Relaxed structures: YOF

In YOF, every Y atom was replaced by Sc, La or Lu. Each began in the structure of YOF, and the atoms and the lattice relaxed within its symmetry.

YOF (R-3m), relaxed in LDA (GPAW):
{"group": "R-3m", "cell": {"a": 3.721, "c": 18.489}, "sites": [["F", "6c", 0, 0, 0.1304], ["O", "6c", 0, 0, 0.3788], ["Y", "6c", 0, 0, 0.2582]]}

ScOF (R-3m), relaxed in PBEsol (VASP):
{"group": "R-3m", "cell": {"a": 3.539, "c": 17.842}, "sites": [["F", "6c", 0, 0, 0.1289], ["O", "6c", 0, 0, 0.3777], ["Sc", "6c", 0, 0, 0.2603]]}

LuOF (R-3m), relaxed in LDA (GPAW):
{"group": "R-3m", "cell": {"a": 3.668, "c": 18.254}, "sites": [["F", "6c", 0, 0, 0.131], ["Lu", "6c", 0, 0, 0.2587], ["O", "6c", 0, 0, 0.3792]]}
